Hexagonal MgY2TiS6 from first principles

MgY2TiS6 was modelled from MgY2GeS6 (P-6m2; itself made from YMnO3 by substitution) by replacing Ge by Ti.

PBE: plane-wave DFT (GPAW), gave the structure
PET-OMat-S: machine-learned potential, relaxed for itself

Computing times, on virtual CPUs of a shared server
Method | k-points | One run
PBE (GPAW) | 8×8×2 | 5.3 min on 4 CPUs
PET-OMat-S | n/a | under 1 s on 1 CPU
One run is the wall time to compute the 10-atom cell from scratch, at fixed geometry with those k-points, plus any analysis of its bands, orbitals and charges, which differs between methods.

A machine-learned potential finds that this structure, once disturbed, distorts and gains at least 41 meV per atom. The density of states is a broadened average over interpolated bands, and can be 20% or more from the value at the Fermi level itself. The formation energy's elemental references include the S8 molecule. The spins were started parallel, and another order may lie lower.

data_MgY2TiS6
_symmetry_space_group_name_H-M 'P-6m2'
_symmetry_Int_Tables_number 187
_cell_length_a 4.146
_cell_length_b 4.146
_cell_length_c 15.779
_cell_angle_alpha 90
_cell_angle_beta 90
_cell_angle_gamma 120
loop_
_atom_site_label
_atom_site_fract_x
_atom_site_fract_y
_atom_site_fract_z
Mg1 0.6667 0.3333 0.5
S1 0.3333 0.6667 0.1529
S2 0.6667 0.3333 0.3271
S3 0 0 0
S4 0 0 0.5
Ti1 0.3333 0.6667 0
Y1 0 0 0.2512

Property | Method and value
Formation energy (eV/atom) | PBE gives −1.569, PET-OMat-S gives −1.561
Spin moment per atom (μB) | PBE gives 0.02
Volume per atom (Å³) | PBE gives 23.48, PET-OMat-S gives 23.56
Bulk modulus (GPa) | PET-OMat-S gives 59
Density of states at E_F (states/eV per atom) | PBE gives 0.47

It has no band gap in PBE, and the states at the Fermi level are mainly S p and Ti d.

At 0 K, PET-OMat-S finds it unstable, with imaginary vibration in a supercell of 40 atoms (down to 48i cm⁻¹).